Relaxed structures: MnNi14As

One point defect at a time was put into MnNi14As: Ni vacancy (site 1 of 5); Mn-on-Ni antisite (site 2 of 5). The perfect cell has 32 atoms. Its lattice was held, and the atoms relaxed.

MnNi14As (P4/mmm), spin-polarized, relaxed in r2SCAN:
{"group": "P4/mmm", "cell": {"a": 4.975, "c": 7.03}, "sites": [["As", "1c", 0.5, 0.5, 0], ["Mn", "1a", 0, 0, 0], ["Ni", "1b", 0, 0, 0.5], ["Ni", "1d", 0.5, 0.5, 0.5], ["Ni", "2e", 0, 0.5, 0.5], ["Ni", "2f", 0, 0.5, 0], ["Ni", "8r", 0.2504, 0.2504, 0.2558]]}

MnNi14As (P4/mmm), spin-polarized, relaxed in PBEsol:
{"group": "P4/mmm", "cell": {"a": 4.94, "c": 6.971}, "sites": [["As", "1c", 0.5, 0.5, 0], ["Mn", "1a", 0, 0, 0], ["Ni", "1b", 0, 0, 0.5], ["Ni", "1d", 0.5, 0.5, 0.5], ["Ni", "2e", 0, 0.5, 0.5], ["Ni", "2f", 0, 0.5, 0], ["Ni", "8r", 0.2496, 0.2496, 0.2532]]}

A neutral Ni vacancy (site 1 of 5) in MnNi14As (P4/mmm), 32-atom cell, spin-polarized, relaxed in r2SCAN:
{"group": "I4/mmm", "cell": {"a": 7.036, "c": 14.06}, "sites": [["As", "4d", 0, 0.5, 0.25], ["Mn", "4e", 0, 0, 0.25], ["Ni", "2b", 0, 0, 0.5], ["Ni", "4c", 0, 0.5, 0], ["Ni", "8f", 0.25, 0.25, 0.25], ["Ni", "8h", 0.2498, 0.2498, 0.5], ["Ni", "16n", 0, 0.2455, 0.1187], ["Ni", "16n", 0, 0.2526, 0.377]]}

A neutral Ni vacancy (site 1 of 5) in MnNi14As (P4/mmm), 32-atom cell, spin-polarized, relaxed in PBEsol:
{"group": "I4/mmm", "cell": {"a": 6.987, "c": 13.942}, "sites": [["As", "4d", 0, 0.5, 0.25], ["Mn", "4e", 0, 0, 0.2497], ["Ni", "2b", 0, 0, 0.5], ["Ni", "4c", 0, 0.5, 0], ["Ni", "8f", 0.25, 0.25, 0.25], ["Ni", "8h", 0.25, 0.25, 0], ["Ni", "16n", 0, 0.2447, 0.1201], ["Ni", "16n", 0, 0.2517, 0.376]]}

A neutral Mn-on-Ni antisite (site 2 of 5) in MnNi14As (P4/mmm), 32-atom cell, spin-polarized, relaxed in r2SCAN:
{"group": "I4/mmm", "cell": {"a": 7.036, "c": 14.06}, "sites": [["As", "4e", 0, 0, 0.2524], ["Mn", "2b", 0, 0, 0.5], ["Mn", "4d", 0, 0.5, 0.25], ["Ni", "2a", 0, 0, 0], ["Ni", "4c", 0, 0.5, 0], ["Ni", "8f", 0.25, 0.25, 0.25], ["Ni", "8h", 0.2471, 0.2471, 0], ["Ni", "16n", 0, 0.2491, 0.1219], ["Ni", "16n", 0, 0.2523, 0.3764]]}

A neutral Mn-on-Ni antisite (site 2 of 5) in MnNi14As (P4/mmm), 32-atom cell, spin-polarized, relaxed in PBEsol:
{"group": "I4/mmm", "cell": {"a": 6.987, "c": 13.942}, "sites": [["As", "4e", 0, 0, 0.2507], ["Mn", "2b", 0, 0, 0.5], ["Mn", "4d", 0, 0.5, 0.25], ["Ni", "2a", 0, 0, 0], ["Ni", "4c", 0, 0.5, 0], ["Ni", "8f", 0.25, 0.25, 0.25], ["Ni", "8h", 0.2486, 0.2486, 0], ["Ni", "16n", 0, 0.2499, 0.1233], ["Ni", "16n", 0, 0.2517, 0.3763]]}
